Computed properties of TaNiSi4 (R-3m)

TaNiSi4 was derived from TiNiSi4 (R-3m; itself made from NiSi2 by substitution) by replacing Ti by Ta.

Method
VASP relaxed the cell in PBE, with PBE PAW potentials (Si, Ni, Ta_pv), a 450 eV cutoff, Gaussian smearing of 0.1 eV. A copy was also relaxed with the machine-learned potential MACE-MPA-0.

Computing times, on virtual CPUs of a shared server
Method | k-points | One run
PBE (VASP) | 11×11×11 | 3.7 min on 2 CPUs
r2SCAN (VASP) | 11×11×11 | 12 min on 4 CPUs
MACE-MPA-0 | n/a | under 1 s on 1 CPU
One run is the wall time to compute the 6-atom cell from scratch, at fixed geometry with those k-points, plus any analysis of its bands, orbitals and charges, which differs between methods.

The density of states is a broadened average over interpolated bands, and can be 20% or more from the value at the Fermi level itself. The properties listed below are for a state with no moment on Ni.

Properties
Formation energy (eV/atom): PBE gives −0.200, MACE-MPA-0 gives −0.223
Volume per atom (Å³): PBE gives 15.03, MACE-MPA-0 gives 14.64
Bulk modulus (GPa): MACE-MPA-0 gives 142
Density of states at E_F (states/eV per atom): PBE gives 0.47

It has no band gap in PBE.

Stability
At 0 K, MACE-MPA-0 finds no imaginary vibration in a supercell of 24 atoms.

Structure
Trigonal, R-3m (No. 166, hexagonal axes), with a = 3.700 Å, c = 22.824 Å
Si 6c (0, 0, 0.3994), 6c (0, 0, 0.1221)
Ta 3a (0, 0, 0)
Ni 3b (0, 0, 1/2)